Relaxed structures: CuZn3Ga

Films of CuZn3Ga with (100) faces were cut to different thicknesses. Each has the bulk's composition, and bare surfaces. Indices refer to the conventional cell of the ordered crystal (Cmcm). The in-plane lattice was held at the bulk's, and all atoms relaxed.

CuZn3Ga (Cmcm), relaxed in LDA (CP2K):
{"group": "Cmcm", "cell": {"a": 4.256, "b": 11.432, "c": 5.629}, "sites": [["Cu", "4c", 0, 0.0003, 0.25], ["Ga", "4c", 0, 0.3914, 0.25], ["Zn", "4c", 0, 0.3797, 0.75], ["Zn", "8f", 0, 0.1821, 0.0045]]}

The (100) surface of CuZn3Ga (Cmcm), 4.3 Å film, relaxed in r2SCAN (our DFT code):
20
Lattice="11.6089 0 0 0 5.7377 0 0 0 15.149" pbc="T T F"
Zn 7.91 0.018 6.36
Zn 1.404 1.434 6.432
Ga 10.301 1.434 6.391
Zn 3.699 2.887 6.36
Zn 7.91 2.851 6.36
Ga 1.308 4.303 6.391
Zn 10.205 4.303 6.432
Zn 3.699 5.72 6.36
Cu 5.801 1.434 6.545
Cu 5.808 4.303 6.545
Cu 11.605 1.434 8.604
Cu 0.004 4.303 8.604
Zn 7.209 1.434 8.717
Zn 4.4 4.303 8.717
Zn 2.105 0.018 8.789
Ga 4.496 1.434 8.758
Zn 2.105 2.851 8.789
Zn 9.504 2.887 8.789
Ga 7.113 4.303 8.758
Zn 9.504 5.72 8.789

The (100) surface of CuZn3Ga (Cmcm), 4.3 Å film, relaxed in PBEsol (our DFT code):
20
Lattice="11.5502 0 0 0 5.6745 0 0 0 15.149" pbc="T T F"
Zn 7.87 0.015 6.368
Zn 1.414 1.419 6.433
Ga 10.265 1.419 6.38
Zn 7.87 2.823 6.368
Zn 3.68 2.852 6.368
Ga 1.285 4.256 6.38
Zn 10.136 4.256 6.433
Zn 3.68 5.66 6.368
Cu 5.776 1.419 6.555
Cu 5.775 4.256 6.555
Cu 0.001 1.419 8.594
Cu -0.001 4.256 8.594
Zn 7.189 1.419 8.716
Zn 4.361 4.256 8.716
Zn 2.095 0.015 8.781
Ga 4.49 1.419 8.769
Zn 2.095 2.823 8.781
Zn 9.456 2.852 8.781
Ga 7.06 4.256 8.769
Zn 9.456 5.66 8.781

The (100) surface of CuZn3Ga (Cmcm), 4.3 Å film, relaxed in LDA (CP2K):
20
Lattice="11.4306 0 0 0 5.6284 0 0 0 15.149" pbc="T T F"
Zn 7.795 0.014 6.387
Ga 10.161 1.407 6.389
Zn 3.636 2.829 6.387
Zn 7.795 2.8 6.387
Ga 1.27 4.221 6.389
Zn 3.636 5.614 6.387
Zn 1.406 1.407 6.454
Zn 10.025 4.221 6.454
Cu 5.715 1.407 6.563
Cu 5.716 4.221 6.563
Cu -0.001 1.407 8.586
Cu 0.001 4.221 8.586
Zn 7.121 1.407 8.695
Zn 4.31 4.221 8.695
Zn 2.079 0.014 8.762
Ga 4.446 1.407 8.76
Zn 2.079 2.8 8.762
Zn 9.351 2.829 8.762
Ga 6.985 4.221 8.76
Zn 9.351 5.614 8.762

The (100) surface of CuZn3Ga (Cmcm), 6.4 Å film, relaxed in r2SCAN (our DFT code):
30
Lattice="11.6089 0 0 0 5.7377 0 0 0 17.2981" pbc="T T F"
Zn 7.915 0.034 6.359
Ga 10.307 1.434 6.395
Zn 7.915 2.835 6.359
Zn 3.694 2.903 6.359
Ga 1.302 4.303 6.395
Zn 3.694 5.703 6.359
Zn 1.396 1.434 6.464
Cu 5.798 1.434 6.526
Cu 5.811 4.303 6.526
Zn 10.213 4.303 6.464
Zn 9.509 0.008 8.649
Cu 0.004 1.434 8.649
Ga 4.462 1.434 8.649
Zn 7.227 1.434 8.649
Zn 2.1 2.877 8.649
Zn 9.509 2.861 8.649
Zn 4.382 4.303 8.649
Ga 7.147 4.303 8.649
Cu 11.605 4.303 8.649
Zn 2.1 5.73 8.649
Zn 1.396 1.434 10.834
Cu 5.798 1.434 10.772
Cu 5.811 4.303 10.772
Zn 10.213 4.303 10.834
Zn 7.915 0.034 10.939
Ga 10.307 1.434 10.903
Zn 7.915 2.835 10.939
Zn 3.694 2.903 10.939
Ga 1.302 4.303 10.903
Zn 3.694 5.703 10.939

The (100) surface of CuZn3Ga (Cmcm), 6.4 Å film, relaxed in PBEsol (our DFT code):
30
Lattice="11.5502 0 0 0 5.6745 0 0 0 17.2981" pbc="T T F"
Zn 7.876 0.029 6.352
Ga 10.277 1.419 6.393
Zn 7.876 2.808 6.352
Zn 3.674 2.866 6.352
Ga 1.273 4.256 6.393
Zn 3.674 5.646 6.352
Zn 1.405 1.419 6.468
Cu 5.774 1.419 6.528
Cu 5.776 4.256 6.528
Zn 10.145 4.256 6.468
Zn 9.458 0.012 8.649
Cu 0.011 1.419 8.649
Ga 4.458 1.419 8.649
Zn 7.201 1.419 8.649
Zn 2.093 2.849 8.649
Zn 9.458 2.825 8.649
Zn 4.349 4.256 8.649
Ga 7.092 4.256 8.649
Cu 11.54 4.256 8.649
Zn 2.093 5.663 8.649
Zn 1.405 1.419 10.83
Cu 5.774 1.419 10.77
Cu 5.776 4.256 10.77
Zn 10.145 4.256 10.83
Zn 7.876 0.029 10.946
Ga 10.277 1.419 10.905
Zn 7.876 2.808 10.946
Zn 3.674 2.866 10.946
Ga 1.273 4.256 10.905
Zn 3.674 5.646 10.946

The (100) surface of CuZn3Ga (Cmcm), 6.4 Å film, relaxed in LDA (CP2K):
30
Lattice="11.4306 0 0 0 5.6284 0 0 0 17.2981" pbc="T T F"
Zn 7.801 0.031 6.385
Ga 10.171 1.407 6.411
Zn 3.63 2.845 6.385
Zn 7.801 2.783 6.385
Ga 1.259 4.221 6.411
Zn 3.63 5.598 6.385
Zn 1.399 1.407 6.496
Cu 5.713 1.407 6.55
Cu 5.717 4.221 6.55
Zn 10.031 4.221 6.496
Zn 9.356 0.016 8.649
Cu 0.012 1.407 8.649
Ga 4.409 1.407 8.649
Zn 7.133 1.407 8.649
Zn 2.075 2.831 8.649
Zn 9.356 2.798 8.649
Zn 4.298 4.221 8.649
Ga 7.021 4.221 8.649
Cu 11.419 4.221 8.649
Zn 2.075 5.612 8.649
Cu 5.713 1.407 10.748
Cu 5.717 4.221 10.748
Zn 1.399 1.407 10.802
Zn 10.031 4.221 10.802
Zn 7.801 0.031 10.913
Ga 10.171 1.407 10.887
Zn 3.63 2.845 10.913
Zn 7.801 2.783 10.913
Ga 1.259 4.221 10.887
Zn 3.63 5.598 10.913

The (100) surface of CuZn3Ga (Cmcm), 8.6 Å film, relaxed in r2SCAN (our DFT code):
40
Lattice="11.6089 0 0 0 5.7377 0 0 0 19.4471" pbc="T T F"
Zn 7.915 0.018 6.321
Zn 3.694 2.887 6.321
Zn 7.915 2.851 6.321
Zn 3.694 5.719 6.321
Ga 10.292 1.434 6.424
Ga 1.317 4.303 6.424
Zn 1.365 1.434 6.466
Cu 5.801 1.434 6.481
Cu 5.808 4.303 6.481
Zn 10.244 4.303 6.466
Zn 2.115 0.023 8.647
Ga 4.493 1.434 8.6
Zn 7.199 1.434 8.608
Zn 2.115 2.846 8.647
Zn 9.493 2.892 8.647
Zn 4.409 4.303 8.608
Ga 7.116 4.303 8.6
Zn 9.493 5.715 8.647
Cu 11.598 1.434 8.664
Cu 0.011 4.303 8.664
Zn 7.92 0.023 10.8
Zn 1.395 1.434 10.84
Cu 5.793 1.434 10.783
Ga 10.297 1.434 10.847
Zn 7.92 2.846 10.8
Zn 3.689 2.892 10.8
Ga 1.312 4.303 10.847
Cu 5.816 4.303 10.783
Zn 10.214 4.303 10.84
Zn 3.689 5.715 10.8
Ga 4.487 1.434 13.023
Zn 7.17 1.434 12.981
Cu 11.605 1.434 12.966
Cu 0.004 4.303 12.966
Zn 4.439 4.303 12.981
Ga 7.121 4.303 13.023
Zn 2.111 0.018 13.126
Zn 2.111 2.851 13.126
Zn 9.498 2.887 13.126
Zn 9.498 5.719 13.126

The (100) surface of CuZn3Ga (Cmcm), 8.6 Å film, relaxed in PBEsol (our DFT code):
40
Lattice="11.5502 0 0 0 5.6745 0 0 0 19.4471" pbc="T T F"
Zn 7.872 0.016 6.312
Zn 7.872 2.822 6.312
Zn 3.678 2.853 6.312
Zn 3.678 5.659 6.312
Ga 10.266 1.419 6.411
Ga 1.284 4.256 6.411
Zn 1.382 1.419 6.466
Cu 5.778 1.419 6.479
Cu 5.772 4.256 6.479
Zn 10.168 4.256 6.466
Zn 2.109 0.016 8.643
Ga 4.492 1.419 8.6
Zn 7.177 1.419 8.608
Zn 2.109 2.821 8.643
Zn 9.441 2.853 8.643
Zn 4.373 4.256 8.608
Ga 7.058 4.256 8.6
Zn 9.441 5.658 8.643
Cu 11.548 1.419 8.661
Cu 0.002 4.256 8.661
Zn 7.884 0.016 10.804
Zn 1.402 1.419 10.839
Cu 5.773 1.419 10.786
Ga 10.267 1.419 10.847
Zn 7.884 2.821 10.804
Zn 3.666 2.853 10.804
Ga 1.283 4.256 10.847
Cu 5.777 4.256 10.786
Zn 10.148 4.256 10.839
Zn 3.666 5.658 10.804
Cu 0.003 1.419 12.968
Ga 4.491 1.419 13.036
Zn 7.157 1.419 12.981
Zn 4.393 4.256 12.981
Ga 7.059 4.256 13.036
Cu 11.547 4.256 12.968
Zn 2.097 0.016 13.135
Zn 2.097 2.822 13.135
Zn 9.453 2.853 13.135
Zn 9.453 5.659 13.135

The (100) surface of CuZn3Ga (Cmcm), 8.6 Å film, relaxed in LDA (CP2K):
40
Lattice="11.4306 0 0 0 5.6284 0 0 0 19.4471" pbc="T T F"
Zn 7.798 0.017 6.359
Ga 10.158 1.407 6.442
Zn 3.633 2.831 6.359
Zn 7.798 2.798 6.359
Ga 1.273 4.221 6.442
Zn 3.633 5.612 6.359
Zn 1.374 1.407 6.505
Cu 5.718 1.407 6.512
Cu 5.713 4.221 6.512
Zn 10.057 4.221 6.505
Ga 4.442 1.407 8.612
Zn 7.11 1.407 8.621
Zn 4.321 4.221 8.621
Ga 6.988 4.221 8.612
Zn 2.09 0.017 8.656
Cu 11.427 1.407 8.672
Zn 2.09 2.797 8.656
Zn 9.341 2.831 8.656
Cu 0.003 4.221 8.672
Zn 9.341 5.612 8.656
Zn 7.805 0.017 10.791
Zn 1.394 1.407 10.826
Cu 5.712 1.407 10.775
Ga 10.158 1.407 10.835
Zn 3.626 2.831 10.791
Zn 7.805 2.797 10.791
Ga 1.273 4.221 10.835
Cu 5.719 4.221 10.775
Zn 10.036 4.221 10.826
Zn 3.626 5.612 10.791
Cu 0.003 1.407 12.935
Zn 7.089 1.407 12.942
Zn 4.342 4.221 12.942
Cu 11.428 4.221 12.935
Ga 4.442 1.407 13.005
Ga 6.988 4.221 13.005
Zn 2.082 0.017 13.088
Zn 2.082 2.798 13.088
Zn 9.348 2.831 13.088
Zn 9.348 5.612 13.088
